Relaxed structures: Hf2ZrTaSi2

In Hf2ZrTaSi2, one Hf atom in 12 was replaced by Nb or W. All runs used one cell of 36 atoms, in which the atoms and the lattice relaxed.

Hf2ZrTaSi2 (Fmm2), relaxed in HSE06:
{"group": "Fmm2", "cell": {"a": 5.182, "b": 9.041, "c": 9.226}, "sites": [["Hf", "8c", 0, 0.1601, 0.4991], ["Si", "8b", 0.25, 0.25, 0.2513], ["Ta", "4a", 0, 0, 0.8429], ["Zr", "4a", 0, 0, 0.1564]]}

Nb substituting for Hf in Hf2ZrTaSi2 (Fmm2), 1 in 12, relaxed in r2SCAN:
36
Lattice="0 9.0393 0.0025 7.7711 0.0013 4.5838 7.7711 -0.0013 -4.5838" pbc="T T T"
Hf 7.772 5.965 -4.574
Ta 7.781 0.002 -3.127
Si 6.477 2.257 -2.309
Si 9.083 2.269 -2.285
Si 11.64 2.269 -2.285
Si 6.477 6.783 -2.301
Si 9.069 6.777 -2.298
Zr 5.174 0.003 -1.435
Zr 10.361 0 -1.426
Zr 2.59 4.518 -1.444
Zr 7.767 4.518 -1.425
Zr 12.956 4.518 -1.425
Hf 2.59 1.452 0.004
Hf 7.779 1.452 0.002
Hf 12.944 1.452 0.002
Nb 10.361 3.036 -0.003
Hf 0.007 3.087 0.004
Hf 5.174 3.087 0.004
Hf 10.361 5.902 0.008
Hf 5.18 5.966 0.009
Hf 2.59 7.596 0.009
Hf 7.771 7.593 0.009
Hf 12.952 7.593 0.009
Ta 5.171 0.003 1.456
Ta 2.59 4.519 1.461
Ta 7.752 4.524 1.455
Ta 12.971 4.524 1.455
Ta 10.361 9.039 1.453
Si 9.083 2.272 2.247
Si 11.64 2.272 2.247
Si 6.474 2.259 2.275
Si 3.882 6.778 2.286
Si 6.474 6.784 2.282
Si 9.069 6.779 2.275
Si 11.654 6.779 2.275
Zr 7.778 0.004 3.149

Nb substituting for Hf in Hf2ZrTaSi2 (Fmm2), 1 in 12, relaxed in PBEsol:
36
Lattice="0 8.9716 0.0024 7.7346 0.0013 4.55 7.7346 -0.0013 -4.55" pbc="T T T"
Hf 7.736 5.919 -4.542
Ta 7.744 0.002 -3.105
Si 6.447 2.241 -2.293
Si 9.039 2.252 -2.268
Si 11.586 2.252 -2.268
Si 6.447 6.732 -2.285
Si 9.026 6.726 -2.281
Zr 5.149 0.003 -1.421
Zr 10.313 0 -1.412
Zr 2.578 4.484 -1.43
Zr 7.731 4.484 -1.411
Zr 12.895 4.484 -1.411
Hf 2.578 1.442 0.003
Hf 7.74 1.439 0.001
Hf 12.885 1.439 0.001
Nb 10.313 3.015 -0.004
Hf 0.008 3.064 0.003
Hf 5.148 3.064 0.003
Hf 5.155 5.921 0.008
Hf 10.313 5.853 0.007
Hf 2.578 7.54 0.008
Hf 7.734 7.537 0.008
Hf 12.892 7.537 0.008
Ta 5.147 0.003 1.445
Ta 10.313 0 1.44
Ta 7.719 4.49 1.443
Ta 12.907 4.49 1.443
Ta 2.578 4.485 1.452
Si 9.039 2.256 2.23
Si 11.587 2.256 2.23
Si 6.444 2.242 2.257
Si 3.865 6.728 2.269
Si 6.444 6.733 2.265
Si 9.027 6.729 2.258
Si 11.599 6.729 2.258
Zr 7.742 0.005 3.129

Nb substituting for Hf in Hf2ZrTaSi2 (Fmm2), 1 in 12, relaxed in HSE06:
36
Lattice="0 9.033 0.0026 7.7714 0.0013 4.5907 7.7714 -0.0013 -4.5907" pbc="T T T"
Hf 7.777 3.084 -4.584
Hf 7.771 5.964 -4.579
Ta 7.785 0.002 -3.136
Si 6.478 2.254 -2.31
Si 9.085 2.269 -2.281
Si 11.638 2.269 -2.281
Si 6.478 6.779 -2.302
Si 9.071 6.771 -2.298
Zr 2.59 4.514 -1.451
Zr 5.173 0.002 -1.441
Zr 10.362 0 -1.432
Zr 7.766 4.515 -1.431
Zr 12.958 4.515 -1.431
Hf 2.59 1.453 0.007
Hf 7.782 1.455 0.003
Hf 12.942 1.455 0.003
Nb 10.362 3.024 -0.002
Hf 5.175 3.086 0.007
Hf 10.362 5.895 0.009
Hf 5.181 5.965 0.011
Hf 2.59 7.59 0.01
Hf 7.773 7.585 0.011
Hf 12.951 7.585 0.011
Ta 10.362 0.001 1.447
Ta 5.168 0.003 1.454
Ta 2.59 4.515 1.459
Ta 7.747 4.52 1.452
Ta 12.977 4.52 1.452
Si 9.085 2.272 2.249
Si 11.639 2.272 2.249
Si 6.475 2.256 2.281
Si 3.882 6.773 2.292
Si 6.475 6.781 2.289
Si 9.07 6.773 2.281
Si 11.654 6.773 2.281
Zr 7.779 0.004 3.149

W substituting for Hf in Hf2ZrTaSi2 (Fmm2), 1 in 12, relaxed in r2SCAN:
36
Lattice="0 9.033 0.0042 7.7666 0.0021 4.5649 7.7666 -0.0021 -4.5649" pbc="T T T"
Hf 7.767 5.962 -4.553
Ta 7.781 0.004 -3.105
Si 6.474 2.259 -2.3
Si 9.09 2.272 -2.256
Si 11.621 2.272 -2.256
Si 6.475 6.778 -2.288
Si 9.069 6.77 -2.281
Si 11.642 6.77 -2.281
Zr 2.589 4.513 -1.451
Zr 5.166 0.006 -1.435
Zr 10.355 0.001 -1.416
Zr 7.763 4.512 -1.413
Zr 12.948 4.512 -1.413
Hf 2.589 1.462 0.001
Hf 7.777 1.459 -0.001
Hf 12.934 1.459 -0.001
W 10.355 2.989 -0.019
Hf 0.014 3.095 0.004
Hf 5.164 3.095 0.004
Hf 10.355 5.842 0.01
Hf 5.177 5.964 0.012
Hf 2.589 7.595 0.01
Hf 7.765 7.589 0.011
Hf 12.945 7.589 0.011
Ta 5.163 0.006 1.46
Ta 2.589 4.512 1.468
Ta 7.736 4.526 1.454
Ta 12.975 4.526 1.454
Ta 10.355 9.032 1.453
Si 9.09 2.28 2.21
Si 11.62 2.28 2.21
Si 6.47 2.261 2.265
Si 6.47 6.78 2.277
Si 9.068 6.773 2.264
Si 11.643 6.773 2.264
Zr 7.778 0.009 3.13

W substituting for Hf in Hf2ZrTaSi2 (Fmm2), 1 in 12, relaxed in PBEsol:
36
Lattice="0 8.9664 0.004 7.7291 0.002 4.532 7.7291 -0.002 -4.532" pbc="T T T"
Hf 7.731 5.917 -4.522
Ta 7.743 0.004 -3.083
Si 6.442 2.243 -2.285
Si 6.443 6.727 -2.272
Si 9.024 6.721 -2.265
Si 11.587 6.721 -2.265
Si 9.043 2.255 -2.242
Si 11.568 2.255 -2.242
Zr 5.141 0.007 -1.421
Zr 10.305 0.001 -1.403
Zr 2.576 4.48 -1.437
Zr 7.728 4.479 -1.399
Zr 12.883 4.479 -1.399
Hf 7.736 1.444 -0.002
Hf 12.875 1.444 -0.002
Hf 2.576 1.452 0.001
W 10.305 2.971 -0.016
Hf 0.016 3.07 0.002
Hf 5.137 3.07 0.002
Hf 10.305 5.8 0.009
Hf 5.15 5.919 0.01
Hf 2.576 7.538 0.009
Hf 7.726 7.534 0.01
Hf 12.885 7.534 0.01
Ta 5.139 0.006 1.449
Ta 10.305 0 1.437
Ta 7.707 4.492 1.441
Ta 12.904 4.492 1.441
Ta 2.576 4.48 1.459
Si 6.44 2.245 2.247
Si 9.043 2.262 2.197
Si 11.568 2.262 2.197
Si 9.024 6.725 2.247
Si 11.587 6.725 2.247
Si 6.439 6.729 2.26
Zr 7.741 0.009 3.111

W substituting for Hf in Hf2ZrTaSi2 (Fmm2), 1 in 12, relaxed in HSE06:
36
Lattice="0 9.0274 0.0043 7.7688 0.0022 4.5727 7.7688 -0.0022 -4.5727" pbc="T T T"
Hf 7.766 5.962 -4.559
Ta 7.787 0.003 -3.115
Si 6.477 2.255 -2.301
Si 9.092 2.272 -2.253
Si 11.625 2.272 -2.253
Si 6.477 6.776 -2.288
Si 9.074 6.764 -2.281
Si 11.642 6.764 -2.281
Zr 2.59 4.508 -1.458
Zr 5.166 0.006 -1.442
Zr 10.358 0.002 -1.423
Zr 7.76 4.509 -1.421
Zr 12.957 4.509 -1.421
Hf 2.59 1.464 0.002
Hf 7.78 1.462 0.001
Hf 12.937 1.462 0.001
W 10.358 2.972 -0.023
Hf 0.01 3.098 0.007
Hf 5.169 3.098 0.007
Hf 10.358 5.827 0.012
Hf 5.182 5.964 0.014
Hf 2.59 7.591 0.012
Hf 7.771 7.583 0.014
Hf 12.946 7.583 0.014
Ta 5.161 0.005 1.458
Ta 2.59 4.507 1.465
Ta 7.723 4.525 1.453
Ta 12.994 4.525 1.453
Ta 10.358 9.026 1.452
Si 9.094 2.281 2.21
Si 11.623 2.281 2.21
Si 6.471 2.258 2.272
Si 6.471 6.778 2.285
Si 9.073 6.767 2.27
Si 11.644 6.767 2.27
Zr 7.782 0.008 3.13
